Computed properties of LaCo2Ga2 (I4/mmm)

This crystal was derived from LaFe2Ge2 (I4/mmm) by replacing Ge by Ga, then replacing Fe by Co.

We optimised the atoms and lattice with plane-wave r2SCAN in our DFT code, keeping the symmetry. We then ran PBEsol+SOC (VASP) on the result. For comparison we relaxed it with the hybrid HSE06 (our DFT code) and PBEsol (our DFT code).

Computing times, on virtual CPUs of a shared Intel Xeon server
Method | k-points | One run
r2SCAN (our DFT code) | 10×10×10 | 79 s on 1 CPU
PBEsol (our DFT code) | 10×10×10 | 50 s on 1 CPU
PBEsol+SOC (VASP) | 10×10×10 | not given
r2SCAN+rVV10 (our DFT code) | 10×10×10 | 54 s on 1 CPU
HSE06 (our DFT code) | 8×8×8 | 93 s on 6 CPUs
PBEsol+DMFT (w2dynamics) | 10×10×10 | not given
One run is the wall time to compute the 5-atom cell from scratch, at fixed geometry with those k-points, plus any analysis of its bands, orbitals and charges, which differs between methods. DMFT's k-points and times are for primitive cells, which can have fewer atoms, and one run covers its bands and all the iterations of its loop.

The properties listed below are for a state with no moment on Co. HSE06 tends to make a metal's bands too wide and its moments too large, so a GGA is often nearer to measurement. The density of states is a broadened average over interpolated bands, and can be 20% or more from the value at the Fermi level itself.

Property | r2SCAN | HSE06 | PBEsol | PBEsol+SOC
Formation energy (eV/atom) | −0.330 | −0.207 | −0.406 | n/a
Volume per atom (Å³) | 17.24 | 17.21 | 16.71 | n/a
Bulk modulus (GPa) | n/a | 95 | 107 | n/a
Density of states at E_F (states/eV per atom) | 0.47 | 0.35 | 0.56 | 0.56
Shear modulus (GPa) | n/a | 52 | 42 | n/a
Debye temperature from elasticity (K) | n/a | 335 | 302 | n/a
Highest phonon at Γ (cm⁻¹) | 286 | 293 | 286 | n/a

It has no band gap in r2SCAN, and the states at the Fermi level are mainly Co d, La d and Ga p. It has none in HSE06 either. Dynamical mean-field theory (PBEsol+DMFT in w2dynamics; U = 7.3 eV and J = 0.88 eV on Co d; no 4f states) describes the paramagnet at 600 K. Such results depend on U and J. The paramagnet is a Fermi liquid. It has a mass enhancement of 1.3 and no large unscreened d moment.

At 0 K, r2SCAN finds no imaginary vibration at the zone centre.

The crystal is tetragonal (I4/mmm). Its primitive cell in extended XYZ format, in Å:
5
Lattice="0 0 4.1498 -4.1498 0 0 2.0749 -5.0045 2.0749" pbc="T T T"
Co -2.075 -2.502 4.15
Co 0 -2.502 2.075
Ga -2.075 -1.405 2.075
Ga 0 -3.599 4.15
La 0 0 0